Relaxed structures: Sr2TiSnO6

Biaxial strain was applied to Sr2TiSnO6 in the (001) plane. Positive strain is tensile. The atoms and the rest of the lattice relaxed, so that the only stress is the imposed one.

Sr2TiSnO6 (P4mm), unstable to distortion according to a learned potential, relaxed in LDA (GPAW):
{"group": "P4mm", "cell": {"a": 5.554, "c": 3.971}, "sites": [["O", "1a", 0, 0, 0.972], ["O", "1b", 0.5, 0.5, 0.9651], ["O", "4d", 0.2441, 0.2441, 0.4725], ["Sn", "1b", 0.5, 0.5, 0.4632], ["Sr", "2c", 0, 0.5, 0.9469], ["Ti", "1a", 0, 0, 0.4356]]}

Sr2TiSnO6 (P4mm), +0.75% biaxial strain in the (001) plane, relaxed in LDA (GPAW):
{"group": "P4mm", "cell": {"a": 5.596, "c": 3.949}, "sites": [["O", "1a", 0, 0, 0.9713], ["O", "1b", 0.5, 0.5, 0.9648], ["O", "4d", 0.2441, 0.2441, 0.4712], ["Sn", "1b", 0.5, 0.5, 0.4634], ["Sr", "2c", 0, 0.5, 0.9485], ["Ti", "1a", 0, 0, 0.4382]]}

Sr2TiSnO6 (P4mm), +1.5% biaxial strain in the (001) plane, relaxed in LDA (GPAW):
{"group": "P4mm", "cell": {"a": 5.638, "c": 3.929}, "sites": [["O", "1a", 0, 0, 0.9704], ["O", "1b", 0.5, 0.5, 0.9646], ["O", "4d", 0.2442, 0.2442, 0.4701], ["Sn", "1b", 0.5, 0.5, 0.4634], ["Sr", "2c", 0, 0.5, 0.9499], ["Ti", "1a", 0, 0, 0.441]]}

Sr2TiSnO6 (P4mm), +2.25% biaxial strain in the (001) plane, relaxed in LDA (GPAW):
{"group": "P4mm", "cell": {"a": 5.679, "c": 3.91}, "sites": [["O", "1a", 0, 0, 0.9698], ["O", "1b", 0.5, 0.5, 0.9644], ["O", "4d", 0.2442, 0.2442, 0.4692], ["Sn", "1b", 0.5, 0.5, 0.4635], ["Sr", "2c", 0, 0.5, 0.951], ["Ti", "1a", 0, 0, 0.4431]]}

Sr2TiSnO6 (P4mm), +2.25% biaxial strain in the (001) plane, other dimensions held, relaxed in LDA (GPAW):
{"group": "P4mm", "cell": {"a": 5.679, "c": 3.971}, "sites": [["O", "1a", 0, 0, 0.9751], ["O", "1b", 0.5, 0.5, 0.9652], ["O", "4d", 0.2441, 0.2441, 0.4732], ["Sn", "1b", 0.5, 0.5, 0.4634], ["Sr", "2c", 0, 0.5, 0.9434], ["Ti", "1a", 0, 0, 0.4362]]}
